Computed properties of RuAu2O5 (I4mm)

This crystal was modelled from RuCu2O5 (Cm) by replacing Cu by Au.

We optimised the atoms and lattice with plane-wave r2SCAN+D3(BJ) in VASP, keeping the symmetry. We then ran RPA@r2SCAN (VASP) and LDA (Quantum ESPRESSO) on the result. For comparison we relaxed it with rev-vdW-DF2 (VASP).

Computing times, on virtual CPUs of a shared Intel Xeon server
Method | k-points | One run
r2SCAN+D3(BJ) (VASP) | 9×9×9 | not given
r2SCAN+D3(BJ) (GPAW) | 9×9×9 | 14 min on 8 CPUs
rev-vdW-DF2 (VASP) | 9×9×9 | not given
LDA (Quantum ESPRESSO) | 9×9×9 | not given
r2SCAN-L (VASP) | 9×9×9 | not given
r2SCAN+rVV10 (VASP) | 9×9×9 | not given
HSE06+D3(BJ) (VASP) | 5×5×5 | not given
RPA@r2SCAN (VASP) | n/a | not given
PBEsol+DMFT (w2dynamics) | 8×8×8 | not given
One run is the wall time to compute the 8-atom cell from scratch, at fixed geometry with those k-points, plus any analysis of its bands, orbitals and charges, which differs between methods. The RPA's time for a cell covers about twenty starts of its program, on the primitive cell and several k-meshes, which count as one run. DMFT's k-points and times are for primitive cells, which can have fewer atoms, and one run covers its bands and all the iterations of its loop.

The cell's proportions changed by 69% as it relaxed. The RPA's numerical error is about 5 meV per atom in a crystal with a clear gap and 15 in one without, or at times three times that, so it doesn't resolve smaller differences. The density of states is a broadened average over interpolated bands, and can be 20% or more from the value at the Fermi level itself.

The crystal is tetragonal (I4mm). Its primitive cell in extended XYZ format, in Å:
8
Lattice="0.0003 -6.0125 0.0031 -6.0125 -0.0003 0.0031 3.0044 3.0047 -3.1855" pbc="T T T"
O -2.448 -2.449 -3.16
O 1.794 1.794 -2.34
O 0.023 0.023 -3.162
O -2.449 0.023 -3.161
O 0.023 -2.449 -3.161
Au 1.794 -1.213 -3.068
Au -1.213 1.793 -3.068
Ru -4.217 -4.218 -0.677

Property | Method and value
Formation energy (eV/atom) | r2SCAN+D3(BJ) gives −0.356, rev-vdW-DF2 gives −0.407, RPA@r2SCAN gives −0.164
Volume per atom (Å³) | r2SCAN+D3(BJ) gives 14.38, rev-vdW-DF2 gives 14.08
Density of states at E_F (states/eV per atom) | r2SCAN+D3(BJ) gives 0.22, rev-vdW-DF2 gives 0.29, LDA gives 0.30

It has no band gap in r2SCAN+D3(BJ), and the states at the Fermi level are mainly Au d and O p. In GPAW, r2SCAN+D3(BJ) gives a formation energy of −0.310 eV/atom. Local-orbital vdW-DF2 in the program SIESTA disagrees on the volume per atom, giving 16.56 Å³. Dynamical mean-field theory (PBEsol+DMFT in w2dynamics; U = 4.8 eV and J = 0.62 eV on Ru d; a static U of 8 eV on O p) describes the paramagnet at 600 K. Such results depend on U and J, and some true Mott insulators stay metals. The paramagnet is a Fermi liquid. It has a mass enhancement of 1.0 and no large unscreened d moment.